Orthorhombic CaZn2S2Se from first principles

This crystal was modelled from MgZn2S2Se (Imm2; itself made from ZnS by substitution) by replacing Mg by Ca.

Structure relaxed by PBEsol in the program VASP. Also run on that structure: the hybrid HSE06@PBE (GPAW) and GLLB-SC (GPAW).

Computing times, on virtual CPUs of a shared server
Method | k-points | One run
PBEsol (VASP) | 7×7×7 | not given
GLLB-SC (GPAW) | 7×7×7 | 6 min on 2 CPUs
HSE06@PBE (GPAW) | 4×4×4 | 7.9 min on 2 CPUs
One run is the wall time to compute the 6-atom cell from scratch, at fixed geometry with those k-points, plus any analysis of its bands, orbitals and charges, which differs between methods.

The formation energy's elemental references include the S8 molecule.

Property | Method and value
Band gap (eV) | PBEsol gives 1.80, HSE06@PBE gives 2.88, GLLB-SC gives 3.63
Formation energy (eV/atom) | PBEsol gives −1.068
Volume per atom (Å³) | PBEsol gives 23.22
Mean static permittivity | PBEsol gives 9.3
Bulk modulus (GPa) | PBEsol gives 53
Harmonic-mean electron mass (m_e) | PBEsol gives 0.223, GLLB-SC gives 0.267

In PBEsol the gap is direct; the valence edge is mainly Se p and S p. The machine-learned potential PET-MAD-S 1.6 has no result, as it relaxes the crystal to another structure.

At 0 K, PBEsol finds no imaginary vibration at the zone centre.

The crystal is orthorhombic (Imm2). Its primitive cell in JSON:
{"lattice_angstrom": [[-3.9812, 0.0, 0.0], [0.0, 0.0, -5.4815], [1.9906, -6.384, -2.7407]], "species": ["Ca", "S", "S", "Zn", "Zn", "Se"], "fractional": [[0.5, 0.5411, 0.0], [0.6879, 0.5816, 0.3759], [0.3121, 0.9575, 0.6241], [0.1762, 0.8173, 0.3524], [0.8238, 0.1696, 0.6476], [0.0, 0.1829, 0.0]]}

Ca has 2 S at 2.71 and 2 Se at 2.80 Å; Zn has 3 S at 2.30 to 2.34 and 1 Se at 2.48 Å.